Computed properties of LaSc4InN6 (C2/m)

This crystal was built from YSc4InN6 (C2/m; itself made from ScN by substitution) by replacing Y by La.

PBEsol: plane-wave DFT (VASP), gave the structure
HSE06: hybrid DFT (VASP), at the PBEsol geometry
PET-OMAD-S: machine-learned potential, relaxed for itself

Computing times, on virtual CPUs of a shared server
Method | k-points | One run
PBEsol (VASP) | 6×6×5 | 4.2 min on 2 CPUs
rSCAN (VASP) | 6×6×5 | 2.9 min on 6 CPUs
HSE06 (VASP) | 3×3×3 | 10 min on 8 CPUs
PET-OMAD-S | n/a | under 1 s on 1 CPU
One run is the wall time to compute the 12-atom cell from scratch, at fixed geometry with those k-points, plus any analysis of its bands, orbitals and charges, which differs between methods.

The HSE06 k-mesh misses a band edge, which was reached by a step of 0.60 eV along the PBEsol bands.

Band gap (eV): PBEsol gives 0.84, HSE06 gives 1.93
Formation energy (eV/atom): PBEsol gives −1.501, PET-OMAD-S gives −1.449
Volume per atom (Å³): PBEsol gives 12.64, PET-OMAD-S gives 12.55
Bulk modulus (GPa): PET-OMAD-S gives 160
Harmonic-mean electron mass (m_e): PBEsol gives 0.434
Harmonic-mean hole mass (m_e): PBEsol gives 0.50

In PBEsol the gap is indirect; the valence edge is mainly N p; the conduction edge is mainly Sc d.

At 0 K, PET-OMAD-S finds no imaginary vibration at the zone centre.

The crystal is monoclinic (C2/m). Its primitive cell in fractional coordinates:
a, b, c = 5.784, 5.784, 5.62 Å; α, β, γ = 98.94°, 98.94°, 121.68°
N 0.4343 0.063 0.2506
N 0.063 0.4343 0.2506
N 0.7363 0.7363 0.2573
N 0.937 0.5657 0.7494
N 0.5657 0.937 0.7494
N 0.2637 0.2637 0.7427
Sc 0.6696 0.3304 0
Sc 0.3304 0.6696 0
Sc 0.1743 0.8257 0.5
Sc 0.8257 0.1743 0.5
La 0 0 0
In 0.5 0.5 0.5

La has 6 N at 2.38 to 2.49 Å; Sc has 6 N at 2.17 to 2.42 Å; In has 6 N at 2.19 to 2.49 Å.